Computed properties of AuIn2Sn2Sb (P2/m)

This crystal was built from AuIn4Sb (R-3m; itself made from AuIn2 by substitution) by making a 1 + 1 superlattice of In and Sn (11-20) planes (on the ordered crystal's own axes).

Method
We optimised the atoms and lattice with plane-wave r2SCAN in our DFT code, keeping the symmetry. We then ran the hybrid HSE06 (our DFT code) on the result. For comparison we relaxed it with PBEsol (our DFT code) and the machine-learned potential PET-OMat-S.

Computing times, on virtual CPUs of a shared AMD EPYC server
Method | k-points | One run
r2SCAN (our DFT code) | 8×5×4 | 94 s on 2 CPUs
r2SCAN (VASP) | 8×5×4 | not given
PBEsol (our DFT code) | 8×5×4 | 1.8 min on 1 CPU
v2-sregTM (VASP) | 8×5×4 | not given
r2SCAN+D3(BJ)-ATM (our DFT code) | 8×5×4 | 54 s on 2 CPUs
HSE06 (our DFT code) | 8×5×4 | 58 s on 12 CPUs
PET-OMat-S | n/a | under 1 s on 1 CPU
One run is the wall time to compute the 12-atom cell from scratch, at fixed geometry with those k-points, plus any analysis of its bands, orbitals and charges, which differs between methods.

A machine-learned potential finds that this structure, once disturbed, distorts and gains at least 20 meV per atom. HSE06 tends to make a metal's bands too wide and its moments too large, so a GGA is often nearer to measurement. The density of states is a broadened average over interpolated bands, and can be 20% or more from the value at the Fermi level itself.

Structure
The crystal is monoclinic (P2/m). Its primitive cell in POSCAR format:
AuIn2Sn2Sb
1.0
0 0 -4.5127
2.2855 -7.6315 0
-9.6034 -0.2253 0
Sn In Sb Au
4 4 2 2
Direct
0 0.8918 0.6832
0 0.6315 0.8844
0 0.3685 0.1156
0 0.1082 0.3168
0.5 0.3877 0.6748
0.5 0.1311 0.8822
0.5 0.8689 0.1178
0.5 0.6123 0.3252
0 0.5 0.5
0.5 0 0.5
0 0 0
0.5 0.5 0

Stability
At 0 K, PET-OMat-S finds it unstable, with imaginary vibration at the zone centre (down to 39i cm⁻¹).

Properties
Property | Method and value
Formation energy (eV/atom) | r2SCAN gives −0.022, PBEsol gives −0.052, PET-OMat-S gives −0.045
Volume per atom (Å³) | r2SCAN gives 27.75, PBEsol gives 27.13, PET-OMat-S gives 28.91
Bulk modulus (GPa) | PET-OMat-S gives 42
Density of states within 0.4 eV of E_F (states/eV per atom) | r2SCAN gives 0.39, HSE06 gives 0.35, PBEsol gives 0.41

It has no band gap in r2SCAN. It has none in HSE06 either.